Relaxed structures: SnGe3Se3Te

In SnGe3Se3Te, every Ge atom was replaced by Cd, Hg or Pb. Each began in the structure of SnGe3Se3Te, and the atoms and the lattice relaxed within its symmetry.

SnGe3Se3Te (Pm), relaxed in rev-vdW-DF2 (VASP):
{"group": "Pm", "cell": {"a": 4.644, "b": 3.998, "c": 11.124, "beta": 90.53}, "sites": [["Ge", "1a", 0.6335, 0, 0.3696], ["Ge", "1a", 0.8527, 0, 0.8989], ["Ge", "1b", 0.125, 0.5, 0.1169], ["Se", "1a", 0.4878, 0, 0.1452], ["Se", "1b", 0.4949, 0.5, 0.8625], ["Se", "1b", 0.9944, 0.5, 0.3451], ["Sn", "1b", 0.4315, 0.5, 0.6087], ["Te", "1a", 0.9803, 0, 0.6531]]}

SnPb3Se3Te (P4mm), relaxed in rev-vdW-DF2 (VASP):
{"group": "P4mm", "cell": {"a": 4.399, "c": 12.496}, "sites": [["Pb", "1a", 0, 0, 0.1312], ["Pb", "1b", 0.5, 0.5, 0.3688], ["Pb", "1b", 0.5, 0.5, 0.8821], ["Se", "1a", 0, 0, 0.3707], ["Se", "1a", 0, 0, 0.8681], ["Se", "1b", 0.5, 0.5, 0.1223], ["Sn", "1a", 0, 0, 0.6344], ["Te", "1b", 0.5, 0.5, 0.6224]]}

SnCd3Se3Te (Pm), held on the lattice of SnGe3Se3Te, relaxed in rev-vdW-DF2 (VASP):
{"group": "Pm", "cell": {"a": 4.647, "b": 3.999, "c": 11.158, "beta": 90.53}, "sites": [["Cd", "1a", 0.6535, 0, 0.8838], ["Cd", "1a", 0.8396, 0, 0.3619], ["Cd", "1b", 0.328, 0.5, 0.1271], ["Se", "1a", 0.7401, 0, 0.1239], ["Se", "1b", 0.2213, 0.5, 0.886], ["Se", "1b", 0.2449, 0.5, 0.367], ["Sn", "1b", 0.24, 0.5, 0.6273], ["Te", "1a", 0.7327, 0, 0.623]]}
